Relaxed structures: MoS2

A uniaxial stress strained a sheet of MoS2 in its plane, at right angles to a shortest lattice vector. Positive strain is tensile. The atoms and the rest of the lattice relaxed, so that the only stress is the imposed one.

A sheet of MoS2, -1.6% uniaxial strain in its plane, at right angles to a shortest lattice vector, relaxed in PBEsol (VASP):
3
Lattice="0 3.1521 0 -2.6756 -1.5761 0 0 0 16.1278" pbc="T T F"
S -0.89 1.576 6.498
Mo -0.005 0 8.064
S -0.89 1.576 9.629

A sheet of MoS2, -0.8% uniaxial strain in its plane, at right angles to a shortest lattice vector, relaxed in PBEsol (VASP):
3
Lattice="0 3.1457 0 -2.6974 -1.5729 0 0 0 16.1278" pbc="T T F"
S -0.898 1.573 6.502
Mo -0.002 0 8.064
S -0.898 1.573 9.626

A sheet of MoS2, +0.8% uniaxial strain in its plane, at right angles to a shortest lattice vector, relaxed in PBEsol (VASP):
3
Lattice="0 3.1341 0 -2.7409 -1.567 0 0 0 16.1278" pbc="T T F"
S -0.915 1.567 6.508
Mo -2.739 1.567 8.064
S -0.915 1.567 9.619

A sheet of MoS2, +1.6% uniaxial strain in its plane, at right angles to a shortest lattice vector, relaxed in PBEsol (VASP):
3
Lattice="0 3.1287 0 -2.7626 -1.5644 0 0 0 16.1278" pbc="T T F"
S -0.923 1.564 6.512
Mo -2.759 1.564 8.064
S -0.923 1.564 9.616

A sheet of MoS2, +1.6% uniaxial strain in its plane, at right angles to a shortest lattice vector, other dimensions held, relaxed in PBEsol (VASP):
3
Lattice="0 3.1398 0 -2.7626 -1.5699 0 0 0 16.1278" pbc="T T F"
S -0.923 1.57 6.514
Mo -2.759 1.57 8.064
S -0.923 1.57 9.614
